Relaxed structures: Ni2TlS2

Films of Ni2TlS2 with (101) faces were cut to different thicknesses. Each has the bulk's composition, and bare surfaces. The in-plane lattice was held at the bulk's, and all atoms relaxed.

The (101) surface of Ni2TlS2 (I4/mmm), 10.7 Å film, relaxed in r2SCAN:
15
Lattice="3.7717 0 0 -1.8859 6.6789 0 0 0 22.5915" pbc="T T F"
S 1.886 1.64 6.35
Ni 0 2.137 7.116
Tl 1.886 5.948 7.52
Ni 1.886 2.169 8.674
S 0 3.247 8.962
S 1.886 0.325 10.128
Ni 0 1.461 10.281
Tl 1.886 4.533 11.296
Ni 1.886 0.925 12.311
S 0 2.062 12.463
S 0 5.818 13.629
Ni 0 0.217 13.918
Tl 1.886 3.117 15.072
Ni 1.886 0.25 15.475
S 0 0.747 16.242
